Relaxed structures: MgPtAu6

In MgPtAu6, every Mg atom was replaced by Ag, Cd or In. Each began in the structure of MgPtAu6, and the atoms and the lattice relaxed within its symmetry.

MgPtAu6 (I4/mmm), relaxed in PBEsol (VASP):
{"group": "I4/mmm", "cell": {"a": 4.023, "c": 16.431}, "sites": [["Au", "4e", 0, 0, 0.2539], ["Au", "8g", 0, 0.5, 0.1212], ["Mg", "2a", 0, 0, 0], ["Pt", "2b", 0, 0, 0.5]]}

MgPtAu6 (I4/mmm), relaxed in MS0 (VASP):
{"group": "I4/mmm", "cell": {"a": 3.986, "c": 16.503}, "sites": [["Au", "4e", 0, 0, 0.2554], ["Au", "8g", 0, 0.5, 0.1205], ["Mg", "2a", 0, 0, 0], ["Pt", "2b", 0, 0, 0.5]]}

AgPtAu6 (I4/mmm), relaxed in PBEsol (VASP):
{"group": "I4/mmm", "cell": {"a": 4.11, "c": 15.773}, "sites": [["Ag", "2a", 0, 0, 0], ["Au", "4e", 0, 0, 0.2508], ["Au", "8g", 0, 0.5, 0.1227], ["Pt", "2b", 0, 0, 0.5]]}

AgPtAu6 (I4/mmm), relaxed in MS0 (VASP):
{"group": "I4/mmm", "cell": {"a": 4.12, "c": 15.54}, "sites": [["Ag", "2a", 0, 0, 0], ["Au", "4e", 0, 0, 0.251], ["Au", "8g", 0, 0.5, 0.123], ["Pt", "2b", 0, 0, 0.5]]}

CdPtAu6 (I4/mmm), relaxed in PBEsol (VASP):
{"group": "I4/mmm", "cell": {"a": 4.071, "c": 16.364}, "sites": [["Au", "4e", 0, 0, 0.2524], ["Au", "8g", 0, 0.5, 0.1242], ["Cd", "2a", 0, 0, 0], ["Pt", "2b", 0, 0, 0.5]]}

CdPtAu6 (I4/mmm), relaxed in MS0 (VASP):
{"group": "I4/mmm", "cell": {"a": 4.064, "c": 16.26}, "sites": [["Au", "4e", 0, 0, 0.253], ["Au", "8g", 0, 0.5, 0.1243], ["Cd", "2a", 0, 0, 0], ["Pt", "2b", 0, 0, 0.5]]}

InPtAu6 (I4/mmm), relaxed in PBEsol (VASP):
{"group": "I4/mmm", "cell": {"a": 4.026, "c": 16.879}, "sites": [["Au", "4e", 0, 0, 0.2541], ["Au", "8g", 0, 0.5, 0.1247], ["In", "2a", 0, 0, 0], ["Pt", "2b", 0, 0, 0.5]]}

InPtAu6 (I4/mmm), relaxed in MS0 (VASP):
{"group": "I4/mmm", "cell": {"a": 4.005, "c": 16.858}, "sites": [["Au", "4e", 0, 0, 0.2554], ["Au", "8g", 0, 0.5, 0.1242], ["In", "2a", 0, 0, 0], ["Pt", "2b", 0, 0, 0.5]]}

AgPtAu6 (I4/mmm), held on the lattice of MgPtAu6, relaxed in r2SCAN (VASP):
{"group": "I4/mmm", "cell": {"a": 4.058, "c": 16.598}, "sites": [["Ag", "2a", 0, 0, 0], ["Au", "4e", 0, 0, 0.2517], ["Au", "8g", 0, 0.5, 0.1223], ["Pt", "2b", 0, 0, 0.5]]}

AgPtAu6 (I4/mmm), held on the lattice of MgPtAu6, relaxed in PBEsol (VASP):
{"group": "I4/mmm", "cell": {"a": 4.023, "c": 16.431}, "sites": [["Ag", "2a", 0, 0, 0], ["Au", "4e", 0, 0, 0.2511], ["Au", "8g", 0, 0.5, 0.1226], ["Pt", "2b", 0, 0, 0.5]]}

AgPtAu6 (I4/mmm), held on the lattice of MgPtAu6, relaxed in MS0 (VASP):
{"group": "I4/mmm", "cell": {"a": 3.986, "c": 16.503}, "sites": [["Ag", "2a", 0, 0, 0], ["Au", "4e", 0, 0, 0.2516], ["Au", "8g", 0, 0.5, 0.1226], ["Pt", "2b", 0, 0, 0.5]]}
